Relaxed structures: Ba2PbO4

Hydrostatic pressure was applied to Ba2PbO4. The atoms and the lattice relaxed at each pressure.

Ba2PbO4 (I4/mmm), at 5 GPa, relaxed in PBE (VASP):
{"group": "I4/mmm", "cell": {"a": 4.305, "c": 13.261}, "sites": [["Ba", "4e", 0, 0, 0.3552], ["O", "4c", 0, 0.5, 0], ["O", "4e", 0, 0, 0.1638], ["Pb", "2a", 0, 0, 0]]}

Ba2PbO4 (I4/mmm), at 10 GPa, relaxed in PBE (VASP):
{"group": "I4/mmm", "cell": {"a": 4.237, "c": 13.127}, "sites": [["Ba", "4e", 0, 0, 0.3547], ["O", "4c", 0, 0.5, 0], ["O", "4e", 0, 0, 0.1645], ["Pb", "2a", 0, 0, 0]]}

Ba2PbO4 (I4/mmm), at 15 GPa, relaxed in PBE (VASP):
{"group": "I4/mmm", "cell": {"a": 4.181, "c": 13.011}, "sites": [["Ba", "4e", 0, 0, 0.3544], ["O", "4c", 0, 0.5, 0], ["O", "4e", 0, 0, 0.165], ["Pb", "2a", 0, 0, 0]]}

Ba2PbO4 (I4/mmm), at 20 GPa, relaxed in PBE (VASP):
{"group": "I4/mmm", "cell": {"a": 4.134, "c": 12.909}, "sites": [["Ba", "4e", 0, 0, 0.3541], ["O", "4c", 0, 0.5, 0], ["O", "4e", 0, 0, 0.1655], ["Pb", "2a", 0, 0, 0]]}
